Tetragonal Ba2SrZn from first principles

The starting structure is a calculated one from the Alexandria database (agm003191608).

Our DFT code relaxed the cell in PBEsol, with our DFT code's soft PAW datasets, plane waves to 420 eV, Gaussian smearing of 0.1 eV. A copy was also relaxed with the hybrid HSE06 (our DFT code).

Computing times, on virtual CPUs of a shared AMD EPYC server
Method | k-points | One run
PBEsol (our DFT code) | 9×9×4 | 29 s on 1 CPU
r2SCAN (our DFT code) | 9×9×4 | 62 s on 1 CPU
HSE06 (our DFT code) | 7×7×3 | 1.7 min on 2 CPUs
HSEsol+SOC (our DFT code) | 7×7×3 | 3.1 min on 16 CPUs
One run is the wall time to compute the 4-atom cell from scratch, at fixed geometry with those k-points, plus any analysis of its bands, orbitals and charges, which differs between methods.

The plasma energy is the unscreened one, from the bands' slopes on the Fermi surface, which was sampled on a fine grid of its own, and not on the k-mesh. It is not the plasmon's energy, which is shifted by transitions between bands. Among metals that have been measured, Drude fits to optical data mostly come within 10% of such values for simple and noble metals. They are up to about 40% lower for transition metals and their compounds, and lower still for strongly correlated ones. The mean over directions is a root mean square. The resistivity is only the part that phonons cause in a perfect, ordered crystal, by the Boltzmann equation with harmonic phonons and no thermal expansion. In tests, half of 74 compounds measured 1.1 to 2 times r2SCAN's value, or 1.2 to 2.1 times PBEsol's, in part from their defects. A quarter measured more, carbides often several times as much, and a few about a third less than was computed. With a mean free path under about 3 nm a real metal's resistivity begins to saturate. That is left out, and may be why PBEsol puts titanium's and vanadium's about 25% high. The mean over directions is the inverse of the mean conductivity, and is near a polycrystal's value. HSE06 tends to make a metal's bands too wide and its moments too large, so a GGA is often nearer to measurement.

The crystal is tetragonal (P4mm). Its primitive cell in extended XYZ format, in Å:
4
Lattice="4.027 0 0 0 4.027 0 0 0 10.5022" pbc="T T T"
Zn 2.013 2.013 8.546
Sr 0 0 6.808
Ba 0 0 10.496
Ba 2.013 2.013 3.503

Property | PBEsol | HSE06
Formation energy (eV/atom) | −0.062 | −0.057
Volume per atom (Å³) | 42.58 | 48.07
Resistivity from phonons at 300 K (mean over directions), in μΩ cm | 67.9 | n/a
Drude plasma energy (mean over directions), in eV | 3.17 | n/a

It has no band gap in PBEsol. It has none in HSE06 or HSEsol+SOC either. Local-orbital PBEsol in the program SIESTA disagrees on the volume per atom, giving 37.70 Å³.

At 0 K, PBEsol finds no imaginary vibration in a supercell of 288 atoms, though r2SCAN in our DFT code finds an imaginary vibration in a supercell of 288 atoms, which may only come from too few k-points.